Relaxed structures: Ni4AgCuSn2

The amount of Co in strained Ni4AgCuSn2 was varied, by putting it in place of one Ni atom (next to 1 Ag, 3 Cu, 6 Ni and 4 Sn) in cells of 32 and 8 atoms. In each cell the atoms and the lattice normal to the strained plane relaxed.

Ni4AgCuSn2 (R-3m), under +1.6% of biaxial strain in the (0001) plane ({111} on the underlying cubic axes), relaxed in PBE (VASP):
{"group": "R-3m", "cell": {"a": 4.37, "c": 20.981}, "sites": [["Ag", "3b", 0, 0, 0.5], ["Cu", "3a", 0, 0, 0], ["Ni", "6c", 0, 0, 0.12], ["Ni", "6c", 0, 0, 0.3718], ["Sn", "6c", 0, 0, 0.2499]]}

Co substituting for Ni (next to 1 Ag, 3 Cu, 6 Ni and 4 Sn) in Ni4AgCuSn2 (R-3m), under +1.6% of biaxial strain in the (0001) plane ({111} on the underlying cubic axes), 6.25% Co, spin-polarized, relaxed in PBE (VASP):
{"group": "R3m", "cell": {"a": 8.74, "c": 20.974}, "sites": [["Ag", "3a", 0, 0, 0.001], ["Ag", "9b", 0.0003, 0.5002, 0.9998], ["Co", "3a", 0, 0, 0.8725], ["Cu", "3a", 0, 0, 0.5002], ["Cu", "9b", 0.1668, 0.3335, 0.8331], ["Ni", "3a", 0, 0, 0.1287], ["Ni", "3a", 0, 0, 0.3805], ["Ni", "3a", 0, 0, 0.62], ["Ni", "9b", 0.0003, 0.5001, 0.8719], ["Ni", "9b", 0.0008, 0.5004, 0.3799], ["Ni", "9b", 0.0015, 0.5007, 0.6196], ["Ni", "9b", 0.1669, 0.3339, 0.4612], ["Sn", "3a", 0, 0, 0.2506], ["Sn", "3a", 0, 0, 0.7506], ["Sn", "9b", 0.0001, 0.5001, 0.7499], ["Sn", "9b", 0.1672, 0.3345, 0.5831]]}

Co substituting for Ni (next to 1 Ag, 3 Cu, 6 Ni and 4 Sn) in Ni4AgCuSn2 (R-3m), under +1.6% of biaxial strain in the (0001) plane ({111} on the underlying cubic axes), 25% Co, spin-polarized, relaxed in PBE (VASP):
8
Lattice="2.185 -3.7845 0 4.3699 0 0 -2.185 1.2615 6.9935" pbc="T T T"
Co 2.185 -1.261 0.813
Sn 4.37 -2.523 1.743
Ni 0 0 2.506
Ag 2.185 -1.261 3.503
Ni 4.37 -2.523 4.478
Sn 0 0 5.252
Ni 2.185 -1.261 6.186
Cu 4.37 -2.523 6.99
